Crystal record: TiV2NbO8 (C2/m)

The starting structure is that of TiO2 (P4_2/mnm), with 1/2 of the Ti replaced by V and 1/4 of the Ti replaced by Nb in one ordered arrangement.

Method
We optimised the atoms and lattice with plane-wave PBE in VASP, keeping the symmetry. For comparison we relaxed it with the machine-learned potential MACE-MPA-0.

Computing times, on virtual CPUs of a shared server
Method | k-points | One run
PBE (VASP) | 6×6×6 | 3 min on 6 CPUs
MACE-MPA-0 | n/a | under 1 s on 1 CPU
One run is the wall time to compute the 12-atom cell from scratch, at fixed geometry with those k-points, plus any analysis of its bands, orbitals and charges, which differs between methods.

A machine-learned potential finds that this structure, once disturbed, distorts and gains at least 14 meV per atom. The density of states is a broadened average over interpolated bands, and can be 20% or more from the value at the Fermi level itself. PBE often misses the gap of magnetic compounds like this one. The spins were started parallel, and another order may lie lower. The k-mesh alone can make changes of about 3% in the density of states, so its trend here is hardly resolved.

Structure
The crystal is monoclinic, C2/m (No. 12), with a = 9.347 Å, b = 5.925 Å, c = 4.674 Å, β = 90.3°. Its sites are O 8j (0.099, 0.248, 0.303), 4i (0.348, 0, 0.193), 4i (0.153, 0, 0.804); Ti 2c (0, 0, 1/2); V 4e (1/4, 1/4, 0); Nb 2d (0, 1/2, 1/2).

Properties
Property | PBE | MACE-MPA-0
Formation energy (eV/atom) | −2.602 | n/a
Spin moment per atom (μB) | 0.25 | n/a
Volume per atom (Å³) | 10.78 | 11.13
Density of states within 0.4 eV of E_F (states/eV per atom) | 0.48 | n/a

It has no band gap in PBE, and the states at the Fermi level are mainly V d.

Stability
At 0 K, MACE-MPA-0 finds it unstable, with imaginary vibration at the zone centre (down to 354i cm⁻¹).